Relaxed structures: MgH2

In MgH2, a fraction x of the Mg atoms was replaced by Ca. Every composition used one cell of 12 atoms with 4 of these sites, and the atoms and the lattice relaxed.

CaMg3H8 (Immm), relaxed in PBE (CP2K):
{"group": "Immm", "cell": {"a": 6.293, "b": 6.446, "c": 6.648}, "sites": [["Ca", "2c", 0, 0, 0.5], ["H", "4i", 0, 0, 0.1819], ["H", "4j", 0, 0.5, 0.3076], ["H", "8n", 0.2266, 0.2962, 0], ["Mg", "2d", 0, 0.5, 0], ["Mg", "4e", 0.2487, 0, 0]]}

CaMgH4 (I41md), unstable to distortion according to a learned potential, relaxed in PBE (CP2K):
{"group": "I4_1md", "cell": {"a": 6.788, "c": 6.561}, "sites": [["Ca", "4a", 0, 0, 0.0016], ["H", "8b", 0, 0.3043, 0.5203], ["H", "8b", 0, 0.3145, 0.9767], ["Mg", "4a", 0, 0, 0.5045]]}

CaH2 (P42/mnm), relaxed in PBEsol (VASP):
{"group": "P4_2/mnm", "cell": {"a": 4.999, "c": 3.652}, "sites": [["Ca", "2a", 0, 0, 0], ["H", "4f", 0.1863, 0.8137, 0.5]]}

CaH2 (P42/mnm), relaxed in PBE (CP2K):
{"group": "P4_2/mnm", "cell": {"a": 5.036, "c": 3.628}, "sites": [["Ca", "2a", 0, 0, 0], ["H", "4f", 0.1886, 0.8114, 0.5]]}
